Relaxed structures: Mo2GaC

In Mo2GaC, one C atom in 7 was replaced by N, F or Si. All runs used one cell of 28 atoms, in which the atoms and the lattice relaxed.

Mo2GaC (R3m), relaxed in r2SCAN+D3(BJ) (our DFT code):
{"group": "R3m", "cell": {"a": 3.009, "c": 19.841}, "sites": [["C", "3a", 0, 0, 0.3933], ["Ga", "3a", 0, 0, 0.5606], ["Mo", "3a", 0, 0, 0.7866], ["Mo", "3a", 0, 0, 0.9992]]}

Mo2GaC (R3m), relaxed in HSE06 (our DFT code):
{"group": "R3m", "cell": {"a": 3.011, "c": 19.87}, "sites": [["C", "3a", 0, 0, 0.3932], ["Ga", "3a", 0, 0, 0.5607], ["Mo", "3a", 0, 0, 0.0004], ["Mo", "3a", 0, 0, 0.7853]]}

N substituting for C in Mo2GaC (R3m), 1 in 7, relaxed in r2SCAN (our DFT code):
{"group": "R3", "cell": {"a": 7.969, "c": 20.022}, "sites": [["C", "9b", 0.0475, 0.8094, 0.3455], ["C", "9b", 0.1428, 0.4288, 0.6792], ["Ga", "3a", 0, 0, 0.8466], ["Ga", "9b", 0.0462, 0.8076, 0.5127], ["Ga", "9b", 0.1413, 0.4264, 0.8462], ["Mo", "3a", 0, 0, 0.0729], ["Mo", "3a", 0, 0, 0.2848], ["Mo", "9b", 0.0475, 0.8099, 0.7391], ["Mo", "9b", 0.0489, 0.8109, 0.9523], ["Mo", "9b", 0.1427, 0.4287, 0.2847], ["Mo", "9b", 0.1438, 0.4283, 0.0719], ["N", "3a", 0, 0, 0.6787]]}

N substituting for C in Mo2GaC (R3m), 1 in 7, relaxed in PBEsol (our DFT code):
{"group": "R3", "cell": {"a": 7.932, "c": 19.9}, "sites": [["C", "9b", 0.0472, 0.2375, 0.1302], ["C", "9b", 0.1429, 0.714, 0.464], ["Ga", "3a", 0, 0, 0.2965], ["Ga", "9b", 0.048, 0.24, 0.9634], ["Ga", "9b", 0.1412, 0.713, 0.2969], ["Mo", "3a", 0, 0, 0.0701], ["Mo", "3a", 0, 0, 0.8578], ["Mo", "9b", 0.0473, 0.2376, 0.5243], ["Mo", "9b", 0.0487, 0.2381, 0.7377], ["Mo", "9b", 0.1433, 0.7141, 0.0709], ["Mo", "9b", 0.1442, 0.7153, 0.8571], ["N", "3a", 0, 0, 0.464]]}

N substituting for C in Mo2GaC (R3m), 1 in 7, relaxed in vdW-DF3-opt2 (Quantum ESPRESSO):
{"group": "R3", "cell": {"a": 7.968, "c": 19.97}, "sites": [["C", "9b", 0.0474, 0.8095, 0.3455], ["C", "9b", 0.143, 0.429, 0.6793], ["Ga", "3a", 0, 0, 0.8464], ["Ga", "9b", 0.0464, 0.8079, 0.5126], ["Ga", "9b", 0.1415, 0.4268, 0.8462], ["Mo", "3a", 0, 0, 0.073], ["Mo", "3a", 0, 0, 0.2848], ["Mo", "9b", 0.0475, 0.8099, 0.739], ["Mo", "9b", 0.0488, 0.8109, 0.9521], ["Mo", "9b", 0.143, 0.429, 0.2848], ["Mo", "9b", 0.1438, 0.4284, 0.0721], ["N", "3a", 0, 0, 0.6789]]}

N substituting for C in Mo2GaC (R3m), 1 in 7, relaxed in HSE06 (our DFT code):
{"group": "R3", "cell": {"a": 7.949, "c": 19.93}, "sites": [["C", "9b", 0.0469, 0.8095, 0.2025], ["C", "9b", 0.143, 0.4296, 0.5364], ["Ga", "3a", 0, 0, 0.7038], ["Ga", "9b", 0.0456, 0.8074, 0.37], ["Ga", "9b", 0.1408, 0.4256, 0.7035], ["Mo", "3a", 0, 0, 0.1428], ["Mo", "3a", 0, 0, 0.9292], ["Mo", "9b", 0.0476, 0.8101, 0.5947], ["Mo", "9b", 0.0487, 0.811, 0.8104], ["Mo", "9b", 0.1429, 0.4288, 0.1432], ["Mo", "9b", 0.1439, 0.4286, 0.928], ["N", "3a", 0, 0, 0.5357]]}

F substituting for C in Mo2GaC (R3m), 1 in 7, relaxed in r2SCAN (our DFT code):
{"group": "R3", "cell": {"a": 8.07, "c": 19.843}, "sites": [["C", "9b", 0.0501, 0.8137, 0.3511], ["C", "9b", 0.1409, 0.4285, 0.6846], ["F", "3a", 0, 0, 0.5825], ["Ga", "3a", 0, 0, 0.8501], ["Ga", "9b", 0.0545, 0.6113, 0.1792], ["Ga", "9b", 0.1445, 0.4257, 0.849], ["Mo", "3a", 0, 0, 0.0765], ["Mo", "3a", 0, 0, 0.2898], ["Mo", "9b", 0.0457, 0.8216, 0.7362], ["Mo", "9b", 0.0461, 0.808, 0.9576], ["Mo", "9b", 0.124, 0.4044, 0.2896], ["Mo", "9b", 0.1417, 0.4279, 0.0789]]}

F substituting for C in Mo2GaC (R3m), 1 in 7, relaxed in PBEsol (our DFT code):
{"group": "R3", "cell": {"a": 8.011, "c": 19.791}, "sites": [["C", "9b", 0.046, 0.2383, 0.1248], ["C", "9b", 0.1465, 0.7164, 0.4582], ["F", "3a", 0, 0, 0.5621], ["Ga", "3a", 0, 0, 0.2929], ["Ga", "9b", 0.0505, 0.24, 0.9606], ["Ga", "9b", 0.1112, 0.7219, 0.297], ["Mo", "3a", 0, 0, 0.0665], ["Mo", "3a", 0, 0, 0.8528], ["Mo", "9b", 0.0474, 0.2389, 0.731], ["Mo", "9b", 0.0526, 0.2616, 0.5197], ["Mo", "9b", 0.1412, 0.7127, 0.8517], ["Mo", "9b", 0.1547, 0.7125, 0.0729]]}

F substituting for C in Mo2GaC (R3m), 1 in 7, relaxed in vdW-DF3-opt2 (Quantum ESPRESSO):
{"group": "R3", "cell": {"a": 8.057, "c": 19.846}, "sites": [["C", "9b", 0.0495, 0.8132, 0.637], ["C", "9b", 0.141, 0.4287, 0.9704], ["F", "3a", 0, 0, 0.8671], ["Ga", "3a", 0, 0, 0.1357], ["Ga", "9b", 0.0552, 0.7782, 0.7983], ["Ga", "9b", 0.144, 0.4265, 0.1346], ["Mo", "3a", 0, 0, 0.3623], ["Mo", "3a", 0, 0, 0.5755], ["Mo", "9b", 0.0457, 0.8218, 0.0222], ["Mo", "9b", 0.046, 0.8079, 0.2432], ["Mo", "9b", 0.1238, 0.4042, 0.5754], ["Mo", "9b", 0.1418, 0.4279, 0.3646]]}

F substituting for C in Mo2GaC (R3m), 1 in 7, relaxed in HSE06 (our DFT code):
{"group": "R3", "cell": {"a": 8.043, "c": 19.742}, "sites": [["C", "9b", 0.0459, 0.238, 0.1252], ["C", "9b", 0.1469, 0.7172, "11/24"], ["F", "3a", 0, 0, 0.558], ["Ga", "3a", 0, 0, 0.2928], ["Ga", "9b", 0.0532, 0.2399, 0.9606], ["Ga", "9b", 0.113, 0.7225, 0.297], ["Mo", "3a", 0, 0, 0.0674], ["Mo", "3a", 0, 0, 0.8518], ["Mo", "9b", 0.0482, 0.2392, 0.7316], ["Mo", "9b", 0.0528, 0.2622, 0.5194], ["Mo", "9b", 0.1417, 0.713, 0.8516], ["Mo", "9b", 0.1536, 0.7129, 0.0738]]}

Si substituting for C in Mo2GaC (R3m), 1 in 7, relaxed in r2SCAN (our DFT code):
{"group": "R3", "cell": {"a": 8.156, "c": 19.794}, "sites": [["C", "9b", 0.0459, 0.8109, 0.6329], ["C", "9b", 0.1438, 0.4306, 0.9629], ["Ga", "3a", 0, 0, 0.1311], ["Ga", "9b", 0.0489, 0.8123, 0.7995], ["Ga", "9b", 0.1555, 0.4391, 0.1317], ["Mo", "3a", 0, 0, 0.3544], ["Mo", "3a", 0, 0, 0.5741], ["Mo", "9b", 0.0493, 0.8075, 0.2376], ["Mo", "9b", 0.0527, 0.791, 0.0283], ["Mo", "9b", 0.1252, 0.4063, 0.5668], ["Mo", "9b", 0.1405, 0.4265, 0.3579], ["Si", "3a", 0, 0, 0.9653]]}

Si substituting for C in Mo2GaC (R3m), 1 in 7, relaxed in PBEsol (our DFT code):
{"group": "R3", "cell": {"a": 8.093, "c": 19.766}, "sites": [["C", "9b", 0.0465, 0.8107, 0.633], ["C", "9b", 0.1433, 0.4296, 0.9633], ["Ga", "3a", 0, 0, 0.131], ["Ga", "9b", 0.049, 0.8123, 0.7994], ["Ga", "9b", 0.156, 0.4383, 0.1314], ["Mo", "3a", 0, 0, 0.3544], ["Mo", "3a", 0, 0, 0.5742], ["Mo", "9b", 0.0489, 0.8072, 0.2381], ["Mo", "9b", 0.0524, 0.7912, 0.0286], ["Mo", "9b", 0.1235, 0.4038, 0.5664], ["Mo", "9b", 0.14, 0.4264, 0.3578], ["Si", "3a", 0, 0, 0.9643]]}

Si substituting for C in Mo2GaC (R3m), 1 in 7, relaxed in vdW-DF3-opt2 (Quantum ESPRESSO):
{"group": "R3", "cell": {"a": 8.139, "c": 19.806}, "sites": [["C", "9b", 0.0465, 0.8107, 0.6331], ["C", "9b", 0.1433, 0.4295, 0.9632], ["Ga", "3a", 0, 0, 0.1311], ["Ga", "9b", 0.0493, 0.8127, 0.7996], ["Ga", "9b", 0.1563, 0.4386, 0.1314], ["Mo", "3a", 0, 0, 0.3545], ["Mo", "3a", 0, 0, 0.5741], ["Mo", "9b", 0.0491, 0.8072, 0.2378], ["Mo", "9b", 0.0522, 0.7912, 0.0288], ["Mo", "9b", 0.123, 0.4032, 0.5661], ["Mo", "9b", 0.14, 0.4264, 0.3582], ["Si", "3a", 0, 0, 0.964]]}

Si substituting for C in Mo2GaC (R3m), 1 in 7, relaxed in r2SCAN+D3(BJ) (our DFT code):
{"group": "R3", "cell": {"a": 8.112, "c": 19.724}, "sites": [["C", "9b", 0.046, 0.8107, 0.633], ["C", "9b", 0.1436, 0.4303, 0.9629], ["Ga", "3a", 0, 0, 0.1311], ["Ga", "9b", 0.049, 0.8127, 0.7994], ["Ga", "9b", 0.1558, 0.4397, 0.1317], ["Mo", "3a", 0, 0, 0.3546], ["Mo", "3a", 0, 0, 0.5739], ["Mo", "9b", 0.0491, 0.8073, 0.2372], ["Mo", "9b", 0.0526, 0.7914, 0.0288], ["Mo", "9b", 0.1256, 0.4067, 0.5663], ["Mo", "9b", 0.1402, 0.4264, 0.3583], ["Si", "3a", 0, 0, 0.9653]]}

Si substituting for C in Mo2GaC (R3m), 1 in 7, relaxed in HSE06 (our DFT code):
{"group": "R3", "cell": {"a": 8.113, "c": 19.781}, "sites": [["C", "9b", 0.0453, 0.8112, 0.6326], ["C", "9b", 0.1439, 0.4313, 0.9631], ["Ga", "3a", 0, 0, 0.1313], ["Ga", "9b", 0.0486, 0.8114, 0.7996], ["Ga", "9b", 0.1531, 0.4371, 0.1319], ["Mo", "3a", 0, 0, 0.354], ["Mo", "3a", 0, 0, 0.5743], ["Mo", "9b", 0.0491, 0.8081, 0.2384], ["Mo", "9b", 0.0528, 0.7909, 0.0272], ["Mo", "9b", 0.1263, 0.4077, 0.5679], ["Mo", "9b", 0.141, 0.4272, 0.3569], ["Si", "3a", 0, 0, 0.9658]]}
